Hexagonal Mg2GdCu9 from first principles

The starting structure is that of Mg2SmCu9 (P63/mmc), with Sm replaced by Gd.

VASP relaxed the atoms and the lattice in PBE+U, with PBE PAW potentials (Mg, Cu, Gd), a 520 eV cutoff, Gaussian smearing of 0.1 eV, U = 6 eV on Gd f and 6×6×2 k-points along the computed cell's own vectors. The spins are collinear and spin–orbit coupling is left out, so no moment has an orbital part. An atom's moment is the part within a sphere round it, so the atoms' moments needn't add up to the cell's. In a test, a search of spin orders like the one below ended with antiparallel spins for three in four known antiferromagnets, and with parallel ones for seven in eight ferromagnets.

Computing times, on virtual CPUs of a shared server
Method | k-points | Work | Runs | Total CPU time
PBE+U (VASP) | 6×6×2 | 1 cell of 24 atoms, relaxed | 3 | 4.5 h
A total includes any relaxation, mostly from another method's geometry, and further runs for band edges, spin states, other properties or references, whose cells and meshes can differ.

The PBE+U formation energy is against the pure elements, each relaxed by the same method, and has no fitted corrections. In a test on known compounds, such values lay typically 0.05 eV per atom from measured enthalpies, and over 0.18 in one case of ten. It doesn't show whether the crystal is stable against other compounds.

Property | Method and value
Net spin moment of the 24-atom cell | PBE+U gives 14.74 μB
Formation energy | PBE+U gives −0.165 eV/atom
Volume | PBE+U gives 14.93 Å³ per atom

In PBE+U the state given has parallel spins, and no gap or one of under 0.1 eV. Its spins started with sizes of 7 μB on Gd. The crystal was first relaxed from a start with parallel spins, and one other pattern of signs was then tried at that geometry. The first state is the one given. The other had antiparallel spins that cancel, and lay 4 meV per atom of Gd above it. So small a difference leaves the true order open. The relaxation kept the symmetry of the atoms and their starting spins. Any distortions of under 0.02 Å were then averaged out.

The crystal is hexagonal, P63/mmc (No. 194), with a = 5.048 Å, c = 16.232 Å. These and the sites are of the conventional cell, and the computed one has 24 atoms.

Element | Site | Position | Spin moment in PBE+U (μB)
Mg | 4f | 2/3, 1/3, 0.0323 | 0.00
Cu | 2c | 1/3, 2/3, 1/4 | 0.00
Cu | 12k | 0.1681, 0.3361, 0.1229 | 0.00
Cu | 2b | 0, 0, 1/4 | 0.00
Cu | 2a | 0, 0, 0 | 0.01
Gd | 2d | 2/3, 1/3, 1/4 | 6.93

The measured lattice constant a is 5.02 Å (Kong et al., 2016), while PBE+U gives 5.048 Å. The measured lattice constant c is 16.21 Å (Kong et al., 2016), while PBE+U gives 16.232 Å. The measured saturation moment per atom is 0.5833 μB (Kong et al., 2016; it includes the orbital moment), while PBE+U gives 0.61 μB.